Relaxed structures: GeS

Sheets with different numbers of (100) layers were taken from layered GeS, stacked as in the bulk. Each sheet stands free in vacuum, and its atoms and in-plane lattice relaxed.

GeS (Pnma), relaxed in LDA (SIESTA):
{"group": "Pnma", "cell": {"a": 10.323, "b": 3.693, "c": 4.084}, "sites": [["Ge", "4c", 0.119, 0.25, 0.1181], ["S", "4c", 0.1459, 0.75, 0.5134]]}

A sheet of GeS (Pnma), 1 layer, relaxed in LDA (SIESTA) (doubtful: it relaxed to a cell whose proportions differ from the given one's by over 8%):
4
Lattice="3.7864 0 0 0 3.9335 0 0 0 15.6803" pbc="T T F"
Ge 2.84 3.557 6.647
S 0.947 1.845 6.655
Ge 0.947 1.59 9.034
S 2.84 3.811 9.025

A sheet of GeS (Pnma), 2 layers, relaxed in LDA (SIESTA):
8
Lattice="3.7317 0 0 0 4.0248 0 0 0 20.9818" pbc="T T F"
Ge 2.799 3.632 6.648
S 0.933 1.966 6.806
S 2.799 3.978 9.031
Ge 0.933 1.601 9.213
Ge 2.799 2.424 11.769
S 0.933 0.047 11.95
S 2.799 2.059 14.176
Ge 0.933 0.392 14.334

A sheet of GeS (Pnma), 3 layers, relaxed in LDA (SIESTA):
12
Lattice="3.7141 0 0 0 4.0487 0 0 0 26.2832" pbc="T T F"
Ge 2.786 3.624 6.725
S 0.929 1.961 6.898
S 2.786 3.984 9.111
Ge 0.929 1.582 9.31
Ge 2.786 2.47 11.797
S 0.929 0.036 12.066
S 2.786 2.06 14.218
Ge 0.929 0.446 14.486
Ge 2.786 3.606 16.973
S 0.929 1.96 17.172
S 2.786 3.986 19.386
Ge 0.929 1.6 19.558

A sheet of GeS (Pnma), 4 layers, relaxed in rev-vdW-DF2 (Quantum ESPRESSO):
16
Lattice="3.6824 0 0 0 4.2811 0 0 0 31.5846" pbc="T T F"
Ge 2.762 3.794 6.578
S 0.921 2.163 6.813
S 2.762 0.014 8.953
Ge 0.921 1.646 9.204
Ge 2.762 2.697 11.813
S 0.921 0.031 12.093
S 2.762 2.169 14.217
Ge 0.921 0.552 14.497
Ge 2.762 3.729 17.087
S 0.921 2.112 17.368
S 2.762 4.251 19.492
Ge 0.921 1.584 19.772
Ge 2.762 2.635 22.381
S 0.921 4.267 22.632
S 2.762 2.118 24.771
Ge 0.921 0.487 25.007

A sheet of GeS (Pnma), 4 layers, relaxed in LDA (SIESTA):
16
Lattice="3.708 0 0 0 4.0575 0 0 0 31.5846" pbc="T T F"
Ge 2.781 3.653 6.807
S 0.927 1.989 6.982
S 2.781 4.015 9.193
Ge 0.927 1.606 9.394
Ge 2.781 2.504 11.877
S 0.927 0.059 12.152
S 2.781 2.086 14.302
Ge 0.927 0.472 14.578
Ge 2.781 3.586 17.007
S 0.927 1.972 17.283
S 2.781 3.999 19.433
Ge 0.927 1.554 19.707
Ge 2.781 2.451 22.19
S 0.927 0.042 22.392
S 2.781 2.068 24.603
Ge 0.927 0.404 24.778
